Relaxed structures: BaAg2BSe4

In BaAg2BSe4, one B atom in 4 was replaced by C or Al. All runs used one cell of 32 atoms, in which the atoms and the lattice relaxed.

BaAg2BSe4 (I-42m), relaxed in HSE06:
{"group": "I-42m", "cell": {"a": 6.87, "c": 8.009}, "sites": [["Ag", "4d", 0, 0.5, 0.25], ["B", "2b", 0, 0, 0.5], ["Ba", "2a", 0, 0, 0], ["Se", "8i", 0.1771, 0.1771, 0.3598]]}

BaAg2BSe4 (I-42m), relaxed in HISS:
{"group": "I-42m", "cell": {"a": 6.855, "c": 7.991}, "sites": [["Ag", "4d", 0, 0.5, 0.25], ["B", "2b", 0, 0, 0.5], ["Ba", "2a", 0, 0, 0], ["Se", "8i", 0.1767, 0.1767, 0.36]]}

C substituting for B in BaAg2BSe4 (I-42m), 1 in 4, relaxed in r2SCAN:
{"group": "I-4m2", "cell": {"a": 9.701, "c": 16.081}, "sites": [["Ag", "16j", 0.2494, 0.25, 0.1257], ["B", "2a", 0, 0, 0], ["B", "2c", 0, 0.5, 0.25], ["B", "2d", 0, 0.5, 0.75], ["Ba", "4e", 0, 0, 0.2463], ["Ba", "4f", 0, 0.5, 0.002], ["C", "2b", 0, 0, 0.5], ["Se", "8i", 0, 0.1707, 0.5696], ["Se", "8i", 0, 0.1788, 0.0693], ["Se", "8i", 0, 0.3214, 0.3196], ["Se", "8i", 0, 0.3234, 0.8215]]}

C substituting for B in BaAg2BSe4 (I-42m), 1 in 4, relaxed in PBEsol:
{"group": "I-4m2", "cell": {"a": 9.58, "c": 15.781}, "sites": [["Ag", "16j", 0.2498, 0.25, 0.1246], ["B", "2a", 0, 0, 0], ["B", "2c", 0, 0.5, 0.25], ["B", "2d", 0, 0.5, 0.75], ["Ba", "4e", 0, 0, 0.2462], ["Ba", "4f", 0, 0.5, 0.002], ["C", "2b", 0, 0, 0.5], ["Se", "8i", 0, 0.1726, 0.5704], ["Se", "8i", 0, 0.1807, 0.0695], ["Se", "8i", 0, 0.3194, 0.3198], ["Se", "8i", 0, 0.3217, 0.8219]]}

C substituting for B in BaAg2BSe4 (I-42m), 1 in 4, relaxed in HSE06:
{"group": "I-4m2", "cell": {"a": 9.703, "c": 16.116}, "sites": [["Ag", "16j", 0.2492, 0.2501, 0.1258], ["B", "2a", 0, 0, 0], ["B", "2c", 0, 0.5, 0.25], ["B", "2d", 0, 0.5, 0.75], ["Ba", "4e", 0, 0, 0.2461], ["Ba", "4f", 0, 0.5, 0.0021], ["C", "2b", 0, 0, 0.5], ["Se", "8i", 0, 0.1689, 0.5693], ["Se", "8i", 0, 0.1777, 0.0691], ["Se", "8i", 0, 0.3227, 0.3195], ["Se", "8i", 0, 0.3245, 0.8215]]}

C substituting for B in BaAg2BSe4 (I-42m), 1 in 4, relaxed in HISS:
{"group": "I-4m2", "cell": {"a": 9.681, "c": 16.082}, "sites": [["Ag", "16j", 0.2493, 0.2502, 0.1259], ["B", "2a", 0, 0, 0], ["B", "2c", 0, 0.5, 0.25], ["B", "2d", 0, 0.5, 0.75], ["Ba", "4e", 0, 0, 0.2462], ["Ba", "4f", 0, 0.5, 0.0019], ["C", "2b", 0, 0, 0.5], ["Se", "8i", 0, 0.1681, 0.5689], ["Se", "8i", 0, 0.1773, 0.069], ["Se", "8i", 0, 0.3232, 0.3194], ["Se", "8i", 0, 0.3248, 0.8213]]}

Al substituting for B in BaAg2BSe4 (I-42m), 1 in 4, relaxed in r2SCAN:
{"group": "I-4m2", "cell": {"a": 9.804, "c": 16.116}, "sites": [["Ag", "16j", 0.2436, 0.2474, 0.1363], ["Al", "2b", 0, 0, 0.5], ["B", "2a", 0, 0, 0], ["B", "2c", 0, 0.5, 0.25], ["B", "2d", 0, 0.5, 0.75], ["Ba", "4e", 0, 0, 0.2487], ["Ba", "4f", 0, 0.5, 0.501], ["Se", "8i", 0, 0.1777, 0.0699], ["Se", "8i", 0, 0.1974, 0.5843], ["Se", "8i", 0, 0.3218, 0.8187], ["Se", "8i", 0, 0.3236, 0.3201]]}

Al substituting for B in BaAg2BSe4 (I-42m), 1 in 4, relaxed in PBEsol:
{"group": "I-4m2", "cell": {"a": 9.694, "c": 15.771}, "sites": [["Ag", "16j", 0.2429, 0.2476, 0.1398], ["Al", "2b", 0, 0, 0.5], ["B", "2a", 0, 0, 0], ["B", "2c", 0, 0.5, 0.25], ["B", "2d", 0, 0.5, 0.75], ["Ba", "4e", 0, 0, 0.2481], ["Ba", "4f", 0, 0.5, 0.5006], ["Se", "8i", 0, 0.1799, 0.0702], ["Se", "8i", 0, 0.2002, 0.5861], ["Se", "8i", 0, 0.3204, 0.8193], ["Se", "8i", 0, 0.3218, 0.3201]]}

Al substituting for B in BaAg2BSe4 (I-42m), 1 in 4, relaxed in HSE06:
{"group": "I-4m2", "cell": {"a": 9.805, "c": 16.157}, "sites": [["Ag", "16j", 0.2436, 0.2475, 0.1359], ["Al", "2b", 0, 0, 0.5], ["B", "2a", 0, 0, 0], ["B", "2c", 0, 0.5, 0.25], ["B", "2d", 0, 0.5, 0.75], ["Ba", "4e", 0, 0, 0.2489], ["Ba", "4f", 0, 0.5, 0.5012], ["Se", "8i", 0, 0.1763, 0.0699], ["Se", "8i", 0, 0.1971, 0.5845], ["Se", "8i", 0, 0.3231, 0.8186], ["Se", "8i", 0, 0.3249, 0.32]]}

Al substituting for B in BaAg2BSe4 (I-42m), 1 in 4, relaxed in HISS:
{"group": "I-4m2", "cell": {"a": 9.784, "c": 16.123}, "sites": [["Ag", "16j", 0.2437, 0.2475, 0.1351], ["Al", "2b", 0, 0, 0.5], ["B", "2a", 0, 0, 0], ["B", "2c", 0, 0.5, 0.25], ["B", "2d", 0, 0.5, 0.75], ["Ba", "4e", 0, 0, 0.249], ["Ba", "4f", 0, 0.5, 0.5011], ["Se", "8i", 0, 0.1758, 0.0697], ["Se", "8i", 0, 0.1966, 0.5842], ["Se", "8i", 0, 0.3235, 0.8184], ["Se", "8i", 0, 0.3253, 0.3199]]}
